Relaxed structures: Y2Rh5As2

In Y2Rh5As2, one Rh atom in 20 (14-fold site) was replaced by Ni or Ag. All runs used one cell of 36 atoms, in which the atoms and the lattice relaxed.

Y2Rh5As2 (P4/mmm), relaxed in r2SCAN (VASP):
{"group": "P4/mmm", "cell": {"a": 4.182, "c": 8.801}, "sites": [["As", "2h", 0.5, 0.5, 0.3543], ["Rh", "1c", 0.5, 0.5, 0], ["Rh", "4i", 0, 0.5, 0.2308], ["Y", "1a", 0, 0, 0], ["Y", "1b", 0, 0, 0.5]]}

Y2Rh5As2 (P4/mmm), relaxed in PBEsol (VASP):
{"group": "P4/mmm", "cell": {"a": 4.145, "c": 8.752}, "sites": [["As", "2h", 0.5, 0.5, 0.3554], ["Rh", "1c", 0.5, 0.5, 0], ["Rh", "4i", 0, 0.5, 0.229], ["Y", "1a", 0, 0, 0], ["Y", "1b", 0, 0, 0.5]]}

Y2Rh5As2 (P4/mmm), relaxed in N12 (VASP):
{"group": "P4/mmm", "cell": {"a": 4.143, "c": 8.734}, "sites": [["As", "2h", 0.5, 0.5, 0.3565], ["Rh", "1c", 0.5, 0.5, 0], ["Rh", "4i", 0, 0.5, 0.2316], ["Y", "1a", 0, 0, 0], ["Y", "1b", 0, 0, 0.5]]}

Ni substituting for Rh (14-fold site) in Y2Rh5As2 (P4/mmm), 1 in 20, relaxed in r2SCAN (VASP):
{"group": "I4/mmm", "cell": {"a": 8.385, "c": 17.465}, "sites": [["As", "4e", 0, 0, 0.1777], ["As", "4e", 0, 0, 0.3235], ["As", "8g", 0, 0.5, 0.1759], ["Ni", "2b", 0, 0, 0.5], ["Rh", "2a", 0, 0, 0], ["Rh", "4c", 0, 0.5, 0], ["Rh", "16n", 0, 0.249, 0.386], ["Rh", "16n", 0, 0.2496, 0.1158], ["Y", "8f", 0.25, 0.25, 0.25], ["Y", "8h", 0.2483, 0.2483, 0]]}

Ni substituting for Rh (14-fold site) in Y2Rh5As2 (P4/mmm), 1 in 20, relaxed in PBEsol (VASP):
{"group": "I4/mmm", "cell": {"a": 8.312, "c": 17.376}, "sites": [["As", "4e", 0, 0, 0.178], ["As", "4e", 0, 0, 0.323], ["As", "8g", 0, 0.5, 0.1766], ["Ni", "2b", 0, 0, 0.5], ["Rh", "2a", 0, 0, 0], ["Rh", "4c", 0, 0.5, 0], ["Rh", "16n", 0, 0.2491, 0.3867], ["Rh", "16n", 0, 0.2497, 0.1148], ["Y", "8f", 0.25, 0.25, 0.25], ["Y", "8h", 0.2486, 0.2486, 0]]}

Ni substituting for Rh (14-fold site) in Y2Rh5As2 (P4/mmm), 1 in 20, relaxed in N12 (VASP):
{"group": "I4/mmm", "cell": {"a": 8.308, "c": 17.332}, "sites": [["As", "4e", 0, 0, 0.1787], ["As", "4e", 0, 0, 0.3225], ["As", "8g", 0, 0.5, 0.1772], ["Ni", "2b", 0, 0, 0.5], ["Rh", "2a", 0, 0, 0], ["Rh", "4c", 0, 0.5, 0], ["Rh", "16n", 0, 0.2492, 0.3855], ["Rh", "16n", 0, 0.2496, 0.1162], ["Y", "8f", 0.25, 0.25, 0.25], ["Y", "8h", 0.2485, 0.2485, 0]]}

Ag substituting for Rh (14-fold site) in Y2Rh5As2 (P4/mmm), 1 in 20, relaxed in r2SCAN (VASP):
{"group": "I4/mmm", "cell": {"a": 8.419, "c": 17.505}, "sites": [["Ag", "2b", 0, 0, 0.5], ["As", "4e", 0, 0, 0.1771], ["As", "4e", 0, 0, 0.3224], ["As", "8g", 0, 0.5, 0.176], ["Rh", "2a", 0, 0, 0], ["Rh", "4c", 0, 0.5, 0], ["Rh", "16n", 0, 0.2498, 0.1165], ["Rh", "16n", 0, 0.2502, 0.3846], ["Y", "8f", 0.25, 0.25, 0.25], ["Y", "8h", 0.2436, 0.2436, 0]]}

Ag substituting for Rh (14-fold site) in Y2Rh5As2 (P4/mmm), 1 in 20, relaxed in PBEsol (VASP):
{"group": "I4/mmm", "cell": {"a": 8.343, "c": 17.415}, "sites": [["Ag", "2a", 0, 0, 0], ["As", "4e", 0, 0, 0.1779], ["As", "4e", 0, 0, 0.3225], ["As", "8g", 0, 0.5, 0.1768], ["Rh", "2b", 0, 0, 0.5], ["Rh", "4c", 0, 0.5, 0], ["Rh", "16n", 0, 0.25, 0.3845], ["Rh", "16n", 0, 0.2505, 0.1146], ["Y", "8f", 0.25, 0.25, 0.25], ["Y", "8h", 0.2441, 0.2441, 0.5]]}

Ag substituting for Rh (14-fold site) in Y2Rh5As2 (P4/mmm), 1 in 20, relaxed in N12 (VASP):
{"group": "I4/mmm", "cell": {"a": 8.34, "c": 17.373}, "sites": [["Ag", "2b", 0, 0, 0.5], ["As", "4e", 0, 0, 0.1781], ["As", "4e", 0, 0, 0.3215], ["As", "8g", 0, 0.5, 0.1774], ["Rh", "2a", 0, 0, 0], ["Rh", "4c", 0, 0.5, 0], ["Rh", "16n", 0, 0.25, 0.1169], ["Rh", "16n", 0, 0.2504, 0.3842], ["Y", "8f", 0.25, 0.25, 0.25], ["Y", "8h", 0.2437, 0.2437, 0]]}
